Relaxed structures: YGaAl2N4

A uniaxial stress strained YGaAl2N4 along [010]. Positive strain is tensile. Indices refer to the conventional cell of the ordered crystal (Pmm2). The atoms and the rest of the lattice relaxed, so that the only stress is the imposed one.

YGaAl2N4 (Pmm2), relaxed in optPBE-vdW (VASP):
{"group": "Pmm2", "cell": {"a": 3.294, "b": 6.684, "c": 4.598}, "sites": [["Al", "2h", 0.5, 0.265, 0.4993], ["Ga", "1b", 0, 0.5, 0.008], ["N", "1c", 0.5, 0, 0.6777], ["N", "1d", 0.5, 0.5, 0.7536], ["N", "2g", 0, 0.2741, 0.2807], ["Y", "1a", 0, 0, 0.0007]]}

YGaAl2N4 (Pmm2), relaxed in r2SCAN+D3(BJ)-ATM (our DFT code):
{"group": "Pmm2", "cell": {"a": 3.259, "b": 6.651, "c": 4.512}, "sites": [["Al", "2h", 0.5, 0.2664, 0.4996], ["Ga", "1b", 0, 0.5, 0.0079], ["N", "1c", 0.5, 0, 0.6733], ["N", "1d", 0.5, 0.5, 0.756], ["N", "2g", 0, 0.2762, 0.2802], ["Y", "1a", 0, 0, 0.0033]]}

YGaAl2N4 (Pmm2), +1.2% uniaxial strain along [010], relaxed in r2SCAN (our DFT code):
{"group": "Pmm2", "cell": {"a": 3.272, "b": 6.74, "c": 4.472}, "sites": [["Al", "2h", 0.5, 0.267, 0.4998], ["Ga", "1b", 0, 0.5, 0.0082], ["N", "1c", 0.5, 0, 0.6716], ["N", "1d", 0.5, 0.5, 0.7553], ["N", "2g", 0, 0.2767, 0.2796], ["Y", "1a", 0, 0, 0.006]]}

YGaAl2N4 (Pmm2), +1.2% uniaxial strain along [010], relaxed in PBEsol (our DFT code):
{"group": "Pmm2", "cell": {"a": 3.273, "b": 6.739, "c": 4.456}, "sites": [["Al", "2h", 0.5, 0.2667, 0.5001], ["Ga", "1b", 0, 0.5, 0.0075], ["N", "1c", 0.5, 0, 0.6738], ["N", "1d", 0.5, 0.5, 0.7554], ["N", "2g", 0, 0.2758, 0.2785], ["Y", "1a", 0, 0, 0.006]]}

YGaAl2N4 (Pmm2), +1.2% uniaxial strain along [010], relaxed in r2SCAN+D3(BJ)-ATM (our DFT code):
{"group": "Pmm2", "cell": {"a": 3.266, "b": 6.73, "c": 4.455}, "sites": [["Al", "2h", 0.5, 0.2671, 0.4999], ["Ga", "1b", 0, 0.5, 0.008], ["N", "1c", 0.5, 0, 0.6709], ["N", "1d", 0.5, 0.5, 0.7553], ["N", "2g", 0, 0.2768, 0.2797], ["Y", "1a", 0, 0, 0.0065]]}

YGaAl2N4 (Pmm2), +1.2% uniaxial strain along [010], relaxed in HSE06 (our DFT code):
{"group": "Pmm2", "cell": {"a": 3.271, "b": 6.733, "c": 4.466}, "sites": [["Al", "2h", 0.5, 0.267, 0.4998], ["Ga", "1b", 0, 0.5, 0.0081], ["N", "1c", 0.5, 0, 0.6733], ["N", "1d", 0.5, 0.5, 0.7554], ["N", "2g", 0, 0.2761, 0.279], ["Y", "1a", 0, 0, 0.0058]]}

YGaAl2N4 (Pmm2), +2.4% uniaxial strain along [010], relaxed in r2SCAN (our DFT code):
{"group": "Pmm2", "cell": {"a": 3.279, "b": 6.82, "c": 4.413}, "sites": [["Al", "2h", 0.5, 0.2677, 0.5002], ["Ga", "1b", 0, 0.5, 0.0083], ["N", "1c", 0.5, 0, 0.6689], ["N", "1d", 0.5, 0.5, 0.7546], ["N", "2g", 0, 0.2772, 0.2792], ["Y", "1a", 0, 0, 0.0094]]}

YGaAl2N4 (Pmm2), +2.4% uniaxial strain along [010], relaxed in PBEsol (our DFT code):
{"group": "Pmm2", "cell": {"a": 3.281, "b": 6.819, "c": 4.394}, "sites": [["Al", "2h", 0.5, 0.2673, 0.5005], ["Ga", "1b", 0, 0.5, 0.0077], ["N", "1c", 0.5, 0, 0.6711], ["N", "1d", 0.5, 0.5, 0.7546], ["N", "2g", 0, 0.2764, 0.2781], ["Y", "1a", 0, 0, 0.0094]]}

YGaAl2N4 (Pmm2), +2.4% uniaxial strain along [010], relaxed in r2SCAN+D3(BJ)-ATM (our DFT code):
{"group": "Pmm2", "cell": {"a": 3.273, "b": 6.81, "c": 4.395}, "sites": [["Al", "2h", 0.5, 0.2678, 0.5003], ["Ga", "1b", 0, 0.5, 0.0081], ["N", "1c", 0.5, 0, 0.6681], ["N", "1d", 0.5, 0.5, 0.7546], ["N", "2g", 0, 0.2774, 0.2793], ["Y", "1a", 0, 0, 0.01]]}

YGaAl2N4 (Pmm2), +2.4% uniaxial strain along [010], relaxed in HSE06 (our DFT code):
{"group": "Pmm2", "cell": {"a": 3.278, "b": 6.813, "c": 4.406}, "sites": [["Al", "2h", 0.5, 0.2677, 0.5001], ["Ga", "1b", 0, 0.5, 0.0082], ["N", "1c", 0.5, 0, 0.6706], ["N", "1d", 0.5, 0.5, 0.7546], ["N", "2g", 0, 0.2767, 0.2786], ["Y", "1a", 0, 0, 0.0092]]}

YGaAl2N4 (Pmm2), +3.6% uniaxial strain along [010], relaxed in r2SCAN (our DFT code):
{"group": "Pmm2", "cell": {"a": 3.286, "b": 6.9, "c": 4.351}, "sites": [["Al", "2h", 0.5, 0.2685, 0.5005], ["Ga", "1b", 0, 0.5, 0.0085], ["N", "1c", 0.5, 0, 0.666], ["N", "1d", 0.5, 0.5, 0.7539], ["N", "2g", 0, 0.2778, 0.2788], ["Y", "1a", 0, 0, 0.013]]}

YGaAl2N4 (Pmm2), +3.6% uniaxial strain along [010], relaxed in PBEsol (our DFT code):
{"group": "Pmm2", "cell": {"a": 3.289, "b": 6.899, "c": 4.328}, "sites": [["Al", "2h", 0.5, 0.268, 0.5009], ["Ga", "1b", 0, 0.5, 0.0079], ["N", "1c", 0.5, 0, 0.6679], ["N", "1d", 0.5, 0.5, 0.7539], ["N", "2g", 0, 0.2768, 0.2778], ["Y", "1a", 0, 0, 0.0129]]}

YGaAl2N4 (Pmm2), +3.6% uniaxial strain along [010], relaxed in optPBE-vdW (VASP):
{"group": "Pmm2", "cell": {"a": 3.311, "b": 6.926, "c": 4.432}, "sites": [["Al", "2h", 0.5, 0.2672, 0.5003], ["Ga", "1b", 0, 0.5, 0.0086], ["N", "1c", 0.5, 0, 0.6709], ["N", "1d", 0.5, 0.5, 0.7516], ["N", "2g", 0, 0.2758, 0.2792], ["Y", "1a", 0, 0, 0.0099]]}

YGaAl2N4 (Pmm2), +3.6% uniaxial strain along [010], relaxed in r2SCAN+D3(BJ)-ATM (our DFT code):
{"group": "Pmm2", "cell": {"a": 3.281, "b": 6.89, "c": 4.33}, "sites": [["Al", "2h", 0.5, 0.2686, 0.5007], ["Ga", "1b", 0, 0.5, 0.0082], ["N", "1c", 0.5, 0, 0.6649], ["N", "1d", 0.5, 0.5, 0.7539], ["N", "2g", 0, 0.2779, 0.279], ["Y", "1a", 0, 0, 0.0136]]}

YGaAl2N4 (Pmm2), +3.6% uniaxial strain along [010], relaxed in HSE06 (our DFT code):
{"group": "Pmm2", "cell": {"a": 3.285, "b": 6.892, "c": 4.342}, "sites": [["Al", "2h", 0.5, 0.2685, 0.5004], ["Ga", "1b", 0, 0.5, 0.0083], ["N", "1c", 0.5, 0, 0.6677], ["N", "1d", 0.5, 0.5, 0.7539], ["N", "2g", 0, 0.2772, 0.2782], ["Y", "1a", 0, 0, 0.0129]]}

YGaAl2N4 (Pmm2), +3.6% uniaxial strain along [010], other dimensions held, relaxed in r2SCAN (our DFT code):
{"group": "Pmm2", "cell": {"a": 3.266, "b": 6.9, "c": 4.528}, "sites": [["Al", "2h", 0.5, 0.2678, 0.5], ["Ga", "1b", 0, 0.5, 0.0101], ["N", "1c", 0.5, 0, 0.6732], ["N", "1d", 0.5, 0.5, 0.7538], ["N", "2g", 0, 0.2769, 0.2771], ["Y", "1a", 0, 0, 0.0089]]}

YGaAl2N4 (Pmm2), +3.6% uniaxial strain along [010], other dimensions held, relaxed in PBEsol (our DFT code):
{"group": "Pmm2", "cell": {"a": 3.266, "b": 6.899, "c": 4.514}, "sites": [["Al", "2h", 0.5, 0.2674, 0.5004], ["Ga", "1b", 0, 0.5, 0.0096], ["N", "1c", 0.5, 0, 0.6755], ["N", "1d", 0.5, 0.5, 0.7537], ["N", "2g", 0, 0.276, 0.2757], ["Y", "1a", 0, 0, 0.009]]}

YGaAl2N4 (Pmm2), +3.6% uniaxial strain along [010], other dimensions held, relaxed in r2SCAN+D3(BJ)-ATM (our DFT code):
{"group": "Pmm2", "cell": {"a": 3.259, "b": 6.89, "c": 4.513}, "sites": [["Al", "2h", 0.5, 0.2678, 0.5001], ["Ga", "1b", 0, 0.5, 0.0099], ["N", "1c", 0.5, 0, 0.6725], ["N", "1d", 0.5, 0.5, 0.7537], ["N", "2g", 0, 0.2771, 0.2771], ["Y", "1a", 0, 0, 0.0094]]}

YGaAl2N4 (Pmm2), +3.6% uniaxial strain along [010], other dimensions held, relaxed in HSE06 (our DFT code):
{"group": "Pmm2", "cell": {"a": 3.264, "b": 6.892, "c": 4.522}, "sites": [["Al", "2h", 0.5, 0.2678, 0.4999], ["Ga", "1b", 0, 0.5, 0.01], ["N", "1c", 0.5, 0, 0.6749], ["N", "1d", 0.5, 0.5, 0.7539], ["N", "2g", 0, 0.2764, 0.2764], ["Y", "1a", 0, 0, 0.0086]]}
